Relaxed structures from a DFT study of B on Ga's site in Ga2O3 (R-3c); neutral, B relaxed off the site

They can include metastable forms, forms that only their symmetry keeps from distorting, and reference structures, such as a clean host or a free molecule. Many lattices were held, and may come from another functional.

A supercell with the defect (1 B, 31 Ga and 48 O atoms), relaxed in r2SCAN:
80
Lattice="-4.9964 -8.6539 0 -9.9927 0 0 -4.9964 -2.8846 -8.9768" pbc="T T T"
Ga -14.986 -8.652 -8.654
Ga -10.006 -8.681 -8.696
Ga -12.505 -4.299 -8.696
Ga -7.46 -4.325 -8.696
O -9.235 -10.343 -7.888
O -13.934 -10.109 -7.86
O -16.771 -8.833 -7.86
O -11.736 -8.796 -7.855
O -9.247 -7.111 -7.852
O -14.253 -7.011 -7.858
O -6.494 -5.767 -7.856
O -11.526 -5.742 -7.853
O -9.199 -4.45 -7.852
O -14.33 -4.133 -7.888
O -6.405 -2.825 -7.887
O -11.742 -2.739 -7.855
B -4.993 -2.884 -7.839
Ga -12.509 -7.19 -7.022
Ga -7.5 -7.239 -7.022
Ga -9.962 -2.876 -7.022
Ga -17.534 -10.194 -6.396
Ga -12.38 -10.089 -6.396
Ga -9.99 -5.769 -6.433
Ga -15.047 -5.679 -6.395
O -8.273 -8.567 -5.653
O -13.271 -5.861 -5.652
O -8.428 -2.882 -5.651
O -15.727 -10.238 -5.631
O -13.247 -8.506 -5.631
O -15.987 -7.221 -5.63
O -10.99 -7.189 -5.607
O -8.26 -5.926 -5.609
O -10.722 -4.195 -5.608
O -10.785 -10.151 -5.474
O -5.799 -4.268 -5.473
O -13.388 -2.891 -5.474
Ga -14.987 -8.654 -4.826
Ga -9.993 -8.632 -4.758
Ga -12.469 -4.336 -4.757
Ga -7.51 -4.34 -4.757
Ga -4.995 -2.884 -4.359
Ga -12.5 -7.211 -4.202
Ga -7.485 -7.22 -4.201
Ga -9.986 -2.873 -4.202
O -6.511 -8.677 -3.393
O -14.247 -7.325 -3.392
O -9.215 -7.337 -3.361
O -11.739 -5.652 -3.36
O -9.018 -4.312 -3.361
O -9.212 -1.3 -3.393
O -11.509 -8.598 -3.318
O -6.781 -5.667 -3.316
O -4.009 -4.329 -3.322
O -11.681 -3.036 -3.317
O -6.737 -3.013 -3.321
O -4.236 -1.308 -3.321
Ga -5.025 -5.753 -2.568
Ga -2.495 -1.475 -2.568
Ga -7.463 -1.422 -2.568
Ga -9.99 -5.769 -2.541
Ga -14.986 -8.653 -2.01
Ga -9.955 -8.682 -1.947
Ga -12.531 -4.343 -1.946
Ga -7.486 -4.281 -1.946
O -13.239 -8.764 -1.156
O -5.774 -7.089 -1.156
O -10.958 -1.457 -1.155
O -8.207 -8.772 -1.073
O -10.692 -7.096 -1.109
O -13.482 -5.812 -1.071
O -8.492 -5.713 -1.108
O -10.787 -4.501 -1.109
O -5.758 -4.464 -1.098
O -3.246 -2.759 -1.098
O -8.282 -2.724 -1.072
O -5.978 -1.433 -1.097
Ga -12.427 -7.229 -0.341
Ga -7.507 -7.149 -0.341
Ga -10.038 -2.928 -0.341
Ga -4.994 -2.885 -0.293

A supercell with the defect (1 B, 63 Ga and 96 O atoms), relaxed in r2SCAN:
160
Lattice="9.9927 -5.7693 -4.4884 0 11.5386 -4.4884 9.9927 5.7693 4.4884" pbc="T T T"
O 10.651 4.52 -7.913
O 8.582 5.825 -7.912
B 9.993 5.769 -7.861
O 10.747 6.963 -7.913
Ga 9.937 2.965 -6.383
Ga 12.449 7.123 -6.383
Ga 7.592 7.22 -6.383
O 11.715 0.134 -5.612
O 8.999 1.439 -5.61
O 11.71 2.78 -5.643
O 6.545 5.777 -5.643
O 4.251 7.096 -5.612
O 14.24 7.074 -5.61
O 6.74 8.795 -5.61
O 11.724 8.751 -5.643
O 14.012 10.078 -5.612
O 9.188 4.39 -5.488
O 11.59 5.762 -5.488
O 9.201 7.156 -5.488
Ga 9.975 -0.007 -4.783
Ga 7.482 4.324 -4.753
Ga 12.5 4.318 -4.753
Ga 15.005 8.642 -4.784
Ga 4.999 8.673 -4.783
Ga 9.997 8.666 -4.753
Ga 9.993 5.769 -4.364
Ga 9.975 -2.911 -4.211
Ga 7.489 1.435 -4.187
Ga 12.482 1.426 -4.191
Ga 4.987 5.786 -4.191
Ga 14.999 5.768 -4.187
Ga 2.485 10.125 -4.211
Ga 7.492 10.105 -4.187
Ga 12.51 10.097 -4.191
Ga 17.519 10.094 -4.211
O 13.18 -3.073 -3.376
O 8.256 -3.045 -3.37
O 10.74 -1.354 -3.37
O 5.763 -1.324 -3.365
O 8.477 -0.017 -3.37
O 13.462 -0.021 -3.36
O 5.749 1.31 -3.365
O 10.744 1.298 -3.368
O 13.25 2.991 -3.37
O 5.959 4.339 -3.37
O 15.978 4.324 -3.365
O 3.244 5.66 -3.36
O 18.251 5.652 -3.365
O 15.763 7.349 -3.37
O 0.743 7.431 -3.376
O 5.745 7.355 -3.367
O 3.45 8.684 -3.37
O 13.49 8.655 -3.368
O 18.496 8.671 -3.37
O 5.741 9.976 -3.37
O 10.771 9.978 -3.37
O 15.789 9.978 -3.37
O 3.229 11.682 -3.37
O 8.253 11.675 -3.365
O 13.273 11.669 -3.361
O 16.057 12.95 -3.376
O 5.966 12.979 -3.365
O 15.744 1.301 -3.348
O 3.248 3.024 -3.348
O 8.218 2.978 -3.309
O 10.984 4.326 -3.338
O 8.248 5.633 -3.337
O 13.298 5.627 -3.309
O 10.748 7.349 -3.338
O 8.464 8.703 -3.309
O 10.988 12.984 -3.348
Ga 9.986 2.896 -2.56
Ga 7.508 7.212 -2.559
Ga 12.485 7.2 -2.559
Ga 7.502 -1.455 -2.528
Ga 12.478 -1.477 -2.534
Ga 5.001 2.889 -2.539
Ga 14.984 2.886 -2.538
Ga 2.475 7.241 -2.534
Ga 17.495 7.223 -2.528
Ga 4.983 11.539 -2.528
Ga 9.995 11.533 -2.539
Ga 15.027 11.544 -2.534
Ga 5.012 -0.001 -1.967
Ga 17.481 4.341 -1.966
Ga 7.486 12.968 -1.967
Ga 9.993 -0.002 -1.945
Ga 14.994 -0.012 -1.94
Ga 2.486 4.329 -1.941
Ga 7.501 4.34 -1.946
Ga 12.477 4.326 -1.946
Ga 10.001 8.642 -1.946
Ga 4.994 8.655 -1.944
Ga 14.991 8.655 -1.945
Ga 12.5 12.992 -1.941
O 4.01 -1.427 -1.127
O 9.01 -1.431 -1.116
O 6.739 -0.121 -1.122
O 11.739 -0.145 -1.12
O 16.76 -0.132 -1.092
O 4.255 1.57 -1.131
O 9.244 1.566 -1.116
O 14.247 1.557 -1.102
O 1.499 2.859 -1.093
O 6.498 2.902 -1.11
O 11.52 2.868 -1.111
O 16.499 2.9 -1.13
O 4.218 4.191 -1.102
O 9.238 4.187 -1.111
O 14.224 4.176 -1.11
O 19.217 4.186 -1.127
O 6.717 5.898 -1.11
O 11.74 5.906 -1.111
O 16.721 5.896 -1.123
O 3.998 7.214 -1.12
O 9 7.214 -1.111
O 14.007 7.223 -1.116
O 6.727 8.519 -1.116
O 11.742 8.542 -1.11
O 16.721 8.518 -1.117
O 4.249 10.221 -1.117
O 9.257 10.23 -1.11
O 14.242 10.239 -1.12
O 6.519 11.533 -1.122
O 11.514 11.56 -1.102
O 9.225 12.838 -1.13
O 6.752 14.549 -1.127
O 11.72 14.581 -1.093
Ga 2.535 1.43 -0.334
Ga 12.499 1.431 -0.29
Ga 7.495 1.454 -0.31
Ga 17.48 1.48 -0.333
Ga 4.983 5.768 -0.289
Ga 9.993 5.769 -0.336
Ga 14.98 5.764 -0.31
Ga 7.505 10.09 -0.309
Ga 12.497 10.109 -0.29
Ga 9.964 14.398 -0.334
Ga 4.977 2.877 0.304
Ga 10.002 2.878 0.28
Ga 15.005 2.871 0.305
Ga 7.484 7.207 0.281
Ga 12.493 7.223 0.28
Ga 9.997 11.559 0.304
O 8.255 2.745 1.11
O 13.266 2.749 1.144
O 5.741 4.445 1.144
O 10.764 4.455 1.107
O 8.47 5.759 1.107
O 13.482 5.776 1.11
O 10.747 7.094 1.107
O 8.243 8.787 1.11
O 10.972 10.114 1.143
Ga 7.499 4.311 1.93
Ga 12.503 4.339 1.93
Ga 9.977 8.658 1.93
Ga 9.993 5.769 2.471
O 9.026 4.309 3.32
O 11.741 5.662 3.32
O 9.212 7.337 3.32

A supercell with the defect (1 B, 31 Ga and 48 O atoms), relaxed in HSE06:
80
Lattice="-4.9859 -8.6358 0 -9.9717 0 0 -4.9859 -2.8786 -8.9693" pbc="T T T"
Ga -9.988 -8.663 -8.688
Ga -12.479 -4.289 -8.688
Ga -7.445 -4.318 -8.688
Ga -14.956 -8.635 -8.647
O -9.222 -10.322 -7.885
O -13.91 -10.086 -7.857
O -16.734 -8.813 -7.857
O -14.224 -7.002 -7.856
O -14.299 -4.12 -7.885
O -6.391 -2.824 -7.884
O -11.713 -8.777 -7.848
O -9.227 -7.1 -7.846
O -6.482 -5.755 -7.849
O -11.507 -5.729 -7.847
O -9.178 -4.438 -7.846
B -4.984 -2.878 -7.841
O -11.718 -2.734 -7.848
Ga -12.487 -7.174 -7.021
Ga -7.486 -7.228 -7.021
Ga -9.94 -2.869 -7.021
Ga -17.499 -10.178 -6.386
Ga -12.352 -10.066 -6.386
Ga -9.971 -5.757 -6.425
Ga -15.021 -5.667 -6.385
O -8.257 -8.556 -5.652
O -13.25 -5.847 -5.65
O -15.696 -10.216 -5.627
O -13.222 -8.489 -5.626
O -15.954 -7.208 -5.625
O -10.967 -7.174 -5.605
O -8.245 -5.913 -5.606
O -10.701 -4.189 -5.605
O -8.408 -2.874 -5.65
O -10.766 -10.126 -5.463
O -5.791 -4.264 -5.462
O -13.357 -2.886 -5.462
Ga -14.957 -8.637 -4.828
Ga -9.972 -8.613 -4.76
Ga -12.443 -4.33 -4.759
Ga -7.498 -4.331 -4.759
Ga -4.986 -2.879 -4.357
Ga -12.475 -7.199 -4.195
Ga -7.469 -7.204 -4.194
Ga -9.968 -2.867 -4.195
O -6.501 -8.658 -3.391
O -14.218 -7.309 -3.39
O -9.196 -7.32 -3.363
O -11.714 -5.643 -3.362
O -9.002 -4.304 -3.364
O -9.194 -1.3 -3.39
O -11.489 -8.581 -3.316
O -6.766 -5.658 -3.315
O -4.003 -4.323 -3.316
O -11.657 -3.027 -3.315
O -6.727 -3.005 -3.315
O -4.225 -1.305 -3.316
Ga -5.016 -5.742 -2.572
Ga -2.49 -1.473 -2.572
Ga -7.449 -1.419 -2.573
Ga -9.971 -5.757 -2.547
Ga -14.957 -8.636 -2.005
Ga -9.934 -8.666 -1.943
Ga -12.508 -4.335 -1.943
Ga -7.47 -4.271 -1.943
O -13.213 -8.744 -1.157
O -5.766 -7.076 -1.156
O -10.934 -1.456 -1.155
O -8.191 -8.752 -1.072
O -10.672 -7.084 -1.113
O -13.453 -5.802 -1.07
O -8.473 -5.701 -1.112
O -10.767 -4.49 -1.113
O -5.749 -4.452 -1.097
O -3.242 -2.757 -1.096
O -8.269 -2.721 -1.071
O -5.964 -1.43 -1.096
Ga -12.4 -7.214 -0.348
Ga -7.495 -7.133 -0.348
Ga -10.019 -2.926 -0.348
Ga -4.985 -2.879 -0.298

A supercell with the defect (1 B, 31 Ga and 48 O atoms), relaxed in PBEsol:
80
Lattice="-5.0039 -8.667 0 -10.0078 0 0 -5.0039 -2.889 -8.9679" pbc="T T T"
Ga -10.022 -8.697 -8.681
Ga -12.527 -4.305 -8.682
Ga -7.471 -4.331 -8.681
Ga -15.01 -8.666 -8.638
O -9.248 -10.359 -7.88
O -13.954 -10.124 -7.852
O -16.797 -8.849 -7.852
O -14.354 -4.141 -7.881
O -6.417 -2.828 -7.88
O -11.757 -8.811 -7.847
O -9.264 -7.121 -7.845
O -14.279 -7.02 -7.85
O -11.544 -5.75 -7.847
O -6.503 -5.777 -7.849
O -9.214 -4.458 -7.846
B -5.002 -2.888 -7.832
O -11.762 -2.741 -7.847
Ga -7.514 -7.252 -7.024
Ga -12.53 -7.2 -7.024
Ga -9.978 -2.881 -7.024
Ga -17.563 -10.212 -6.384
Ga -12.398 -10.105 -6.384
Ga -10.007 -5.778 -6.421
Ga -15.072 -5.687 -6.383
O -8.287 -8.582 -5.651
O -15.752 -10.257 -5.627
O -13.267 -8.518 -5.626
O -16.015 -7.232 -5.624
O -11.011 -7.2 -5.603
O -13.293 -5.871 -5.649
O -8.272 -5.939 -5.605
O -10.739 -4.201 -5.605
O -8.442 -2.886 -5.648
O -10.797 -10.17 -5.473
O -5.81 -4.27 -5.471
O -13.415 -2.9 -5.472
Ga -15.011 -8.668 -4.832
Ga -10.011 -8.645 -4.762
Ga -12.488 -4.342 -4.762
Ga -7.523 -4.349 -4.762
Ga -5.004 -2.889 -4.352
Ga -12.522 -7.222 -4.191
Ga -7.497 -7.233 -4.19
Ga -10.001 -2.877 -4.191
O -6.521 -8.692 -3.392
O -9.231 -7.35 -3.359
O -14.272 -7.338 -3.39
O -11.76 -5.659 -3.358
O -9.031 -4.319 -3.36
O -9.228 -1.299 -3.391
O -11.526 -8.61 -3.316
O -6.795 -5.675 -3.313
O -4.015 -4.336 -3.32
O -11.7 -3.043 -3.314
O -6.749 -3.02 -3.319
O -4.245 -1.309 -3.319
Ga -5.035 -5.761 -2.577
Ga -2.5 -1.479 -2.577
Ga -7.475 -1.424 -2.577
Ga -10.007 -5.778 -2.548
Ga -15.011 -8.667 -1.999
Ga -9.97 -8.696 -1.938
Ga -12.552 -4.351 -1.937
Ga -7.498 -4.287 -1.937
O -13.258 -8.78 -1.158
O -5.784 -7.098 -1.157
O -10.978 -1.461 -1.155
O -8.218 -8.788 -1.073
O -10.708 -7.106 -1.109
O -13.506 -5.823 -1.07
O -8.509 -5.721 -1.107
O -10.803 -4.511 -1.11
O -5.767 -4.473 -1.099
O -3.252 -2.763 -1.098
O -8.297 -2.726 -1.072
O -5.991 -1.435 -1.097
Ga -12.446 -7.241 -0.35
Ga -10.055 -2.934 -0.351
Ga -7.521 -7.16 -0.35
Ga -5.003 -2.889 -0.303
